Relaxed structures: TaNbO2Br4I2

A uniaxial stress strained TaNbO2Br4I2 along [001]. Positive strain is tensile. Indices refer to the conventional cell of the ordered crystal (Cm). The atoms and the rest of the lattice relaxed, so that the only stress is the imposed one.

TaNbO2Br4I2 (Cm), relaxed in r2SCAN+rVV10:
{"group": "Cm", "cell": {"a": 13.944, "b": 3.832, "c": 12.011, "beta": 120.4}, "sites": [["Br", "2a", 0.1114, 0, 0.396], ["Br", "2a", 0.1643, 0.5, 0.6983], ["Br", "2a", 0.3346, 0, 0.3028], ["Br", "2a", 0.3912, 0.5, 0.6049], ["I", "2a", 0.1087, 0, 0.9521], ["I", "2a", 0.3918, 0.5, 0.0486], ["Nb", "2a", 0.366, 0.5, 0.7917], ["O", "2a", 0.1235, 0.5, 0.1913], ["O", "2a", 0.3754, 0, 0.8072], ["Ta", "2a", 0.1331, 0, 0.2071]]}

TaNbO2Br4I2 (Cm), -0.8% uniaxial strain along [001], relaxed in r2SCAN+D3(BJ):
{"group": "Cm", "cell": {"a": 14.017, "b": 3.834, "c": 11.991, "beta": 119.96}, "sites": [["Br", "2a", 0.1093, 0, 0.3955], ["Br", "2a", 0.168, 0.5, 0.7004], ["Br", "2a", 0.331, 0, 0.3009], ["Br", "2a", 0.3935, 0.5, 0.6055], ["I", "2a", 0.1082, 0, 0.9518], ["I", "2a", 0.3922, 0.5, 0.0488], ["Nb", "2a", 0.3677, 0.5, 0.7923], ["O", "2a", 0.1219, 0.5, 0.191], ["O", "2a", 0.3769, 0, 0.8074], ["Ta", "2a", 0.1314, 0, 0.2065]]}

TaNbO2Br4I2 (Cm), -0.8% uniaxial strain along [001], relaxed in rVV10:
{"group": "Cm", "cell": {"a": 13.882, "b": 3.876, "c": 11.894, "beta": 119.4}, "sites": [["Br", "2a", 0.1095, 0, 0.402], ["Br", "2a", 0.1622, 0.5, 0.6974], ["Br", "2a", 0.3369, 0, 0.3038], ["Br", "2a", 0.3933, 0.5, 0.5992], ["I", "2a", 0.1102, 0, 0.9498], ["I", "2a", 0.3902, 0.5, 0.0507], ["Nb", "2a", 0.3657, 0.5, 0.7895], ["O", "2a", 0.1243, 0.5, 0.1942], ["O", "2a", 0.3743, 0, 0.804], ["Ta", "2a", 0.1335, 0, 0.2094]]}

TaNbO2Br4I2 (Cm), -0.8% uniaxial strain along [001], relaxed in r2SCAN+rVV10:
{"group": "Cm", "cell": {"a": 13.923, "b": 3.832, "c": 11.917, "beta": 119.89}, "sites": [["Br", "2a", 0.1076, 0, 0.3966], ["Br", "2a", 0.1669, 0.5, 0.6983], ["Br", "2a", 0.3342, 0, 0.3005], ["Br", "2a", 0.3897, 0.5, 0.6025], ["I", "2a", 0.1082, 0, 0.9503], ["I", "2a", 0.3913, 0.5, 0.049], ["Nb", "2a", 0.1332, 0, 0.2083], ["O", "2a", 0.1238, 0.5, 0.1929], ["O", "2a", 0.3774, 0, 0.8086], ["Ta", "2a", 0.3677, 0.5, 0.7929]]}

TaNbO2Br4I2 (Cm), +0.8% uniaxial strain along [001], relaxed in r2SCAN+D3(BJ):
{"group": "Cm", "cell": {"a": 14.063, "b": 3.834, "c": 12.186, "beta": 121.0}, "sites": [["Br", "2a", 0.1088, 0, 0.3914], ["Br", "2a", 0.1659, 0.5, 0.6968], ["Br", "2a", 0.3351, 0, 0.3019], ["Br", "2a", 0.3886, 0.5, 0.6077], ["I", "2a", 0.1079, 0, 0.9535], ["I", "2a", 0.3916, 0.5, 0.0458], ["Nb", "2a", 0.1339, 0, 0.2076], ["O", "2a", 0.1247, 0.5, 0.1925], ["O", "2a", 0.3765, 0, 0.8092], ["Ta", "2a", 0.367, 0.5, 0.7936]]}

TaNbO2Br4I2 (Cm), +0.8% uniaxial strain along [001], relaxed in rVV10:
{"group": "Cm", "cell": {"a": 13.92, "b": 3.874, "c": 12.086, "beta": 120.48}, "sites": [["Br", "2a", 0.1094, 0, 0.3978], ["Br", "2a", 0.1596, 0.5, 0.6937], ["Br", "2a", 0.3413, 0, 0.305], ["Br", "2a", 0.388, 0.5, 0.6011], ["I", "2a", 0.1099, 0, 0.9514], ["I", "2a", 0.3897, 0.5, 0.048], ["Nb", "2a", 0.1361, 0, 0.2104], ["O", "2a", 0.1275, 0.5, 0.1959], ["O", "2a", 0.3739, 0, 0.806], ["Ta", "2a", 0.3646, 0.5, 0.7906]]}

TaNbO2Br4I2 (Cm), +0.8% uniaxial strain along [001], relaxed in r2SCAN+rVV10:
{"group": "Cm", "cell": {"a": 13.97, "b": 3.831, "c": 12.11, "beta": 120.91}, "sites": [["Br", "2a", 0.1098, 0, 0.3935], ["Br", "2a", 0.1638, 0.5, 0.696], ["Br", "2a", 0.3372, 0, 0.3027], ["Br", "2a", 0.3876, 0.5, 0.6057], ["I", "2a", 0.1083, 0, 0.9526], ["I", "2a", 0.3912, 0.5, 0.0467], ["Nb", "2a", 0.1347, 0, 0.2082], ["O", "2a", 0.1254, 0.5, 0.1927], ["O", "2a", 0.3758, 0, 0.8088], ["Ta", "2a", 0.3661, 0.5, 0.793]]}

TaNbO2Br4I2 (Cm), +1.6% uniaxial strain along [001], relaxed in r2SCAN+D3(BJ):
{"group": "Cm", "cell": {"a": 14.088, "b": 3.833, "c": 12.283, "beta": 121.48}, "sites": [["Br", "2a", 0.1122, 0, 0.3906], ["Br", "2a", 0.1635, 0.5, 0.697], ["Br", "2a", 0.3355, 0, 0.3044], ["Br", "2a", 0.3904, 0.5, 0.6102], ["I", "2a", 0.1085, 0, 0.9554], ["I", "2a", 0.392, 0.5, 0.0453], ["Nb", "2a", 0.3654, 0.5, 0.7925], ["O", "2a", 0.1242, 0.5, 0.1907], ["O", "2a", 0.3746, 0, 0.8076], ["Ta", "2a", 0.1337, 0, 0.2063]]}

TaNbO2Br4I2 (Cm), +1.6% uniaxial strain along [001], relaxed in rVV10:
{"group": "Cm", "cell": {"a": 13.943, "b": 3.874, "c": 12.183, "beta": 120.99}, "sites": [["Br", "2a", 0.1105, 0, 0.3963], ["Br", "2a", 0.158, 0.5, 0.6924], ["Br", "2a", 0.3428, 0, 0.3062], ["Br", "2a", 0.3871, 0.5, 0.6027], ["I", "2a", 0.11, 0, 0.9526], ["I", "2a", 0.3896, 0.5, 0.0468], ["Nb", "2a", 0.1369, 0, 0.2104], ["O", "2a", 0.1283, 0.5, 0.1959], ["O", "2a", 0.3731, 0, 0.806], ["Ta", "2a", 0.3638, 0.5, 0.7906]]}

TaNbO2Br4I2 (Cm), +1.6% uniaxial strain along [001], relaxed in r2SCAN+rVV10:
{"group": "Cm", "cell": {"a": 13.996, "b": 3.831, "c": 12.206, "beta": 121.4}, "sites": [["Br", "2a", 0.1131, 0, 0.3926], ["Br", "2a", 0.1615, 0.5, 0.6962], ["Br", "2a", 0.3375, 0, 0.3051], ["Br", "2a", 0.3893, 0.5, 0.6081], ["I", "2a", 0.1089, 0, 0.9546], ["I", "2a", 0.3916, 0.5, 0.0462], ["Nb", "2a", 0.3646, 0.5, 0.7919], ["O", "2a", 0.1249, 0.5, 0.191], ["O", "2a", 0.374, 0, 0.8074], ["Ta", "2a", 0.1345, 0, 0.2069]]}

TaNbO2Br4I2 (Cm), +1.6% uniaxial strain along [001], other dimensions held, relaxed in r2SCAN+D3(BJ):
{"group": "Cm", "cell": {"a": 14.096, "b": 3.834, "c": 12.282, "beta": 120.9}, "sites": [["Br", "2a", 0.1082, 0, 0.3891], ["Br", "2a", 0.1674, 0.5, 0.6985], ["Br", "2a", 0.3336, 0, 0.3002], ["Br", "2a", 0.3893, 0.5, 0.6102], ["I", "2a", 0.1079, 0, 0.9543], ["I", "2a", 0.3916, 0.5, 0.045], ["Nb", "2a", 0.1329, 0, 0.2064], ["O", "2a", 0.1238, 0.5, 0.1913], ["O", "2a", 0.3774, 0, 0.8103], ["Ta", "2a", 0.3679, 0.5, 0.7948]]}

TaNbO2Br4I2 (Cm), +1.6% uniaxial strain along [001], other dimensions held, relaxed in rVV10:
{"group": "Cm", "cell": {"a": 13.956, "b": 3.875, "c": 12.182, "beta": 120.38}, "sites": [["Br", "2a", 0.109, 0, 0.3957], ["Br", "2a", 0.161, 0.5, 0.6952], ["Br", "2a", 0.3398, 0, 0.3035], ["Br", "2a", 0.3886, 0.5, 0.6034], ["I", "2a", 0.1099, 0, 0.9523], ["I", "2a", 0.3897, 0.5, 0.0471], ["Nb", "2a", 0.1353, 0, 0.2094], ["O", "2a", 0.1267, 0.5, 0.195], ["O", "2a", 0.3747, 0, 0.8069], ["Ta", "2a", 0.3655, 0.5, 0.7915]]}

TaNbO2Br4I2 (Cm), +1.6% uniaxial strain along [001], other dimensions held, relaxed in r2SCAN+rVV10:
{"group": "Cm", "cell": {"a": 14.001, "b": 3.832, "c": 12.206, "beta": 120.82}, "sites": [["Br", "2a", 0.1093, 0, 0.3913], ["Br", "2a", 0.1653, 0.5, 0.6976], ["Br", "2a", 0.3357, 0, 0.3011], ["Br", "2a", 0.3883, 0.5, 0.6081], ["I", "2a", 0.1083, 0, 0.9534], ["I", "2a", 0.3911, 0.5, 0.0458], ["Nb", "2a", 0.1338, 0, 0.2071], ["O", "2a", 0.1245, 0.5, 0.1916], ["O", "2a", 0.3766, 0, 0.8099], ["Ta", "2a", 0.367, 0.5, 0.7941]]}
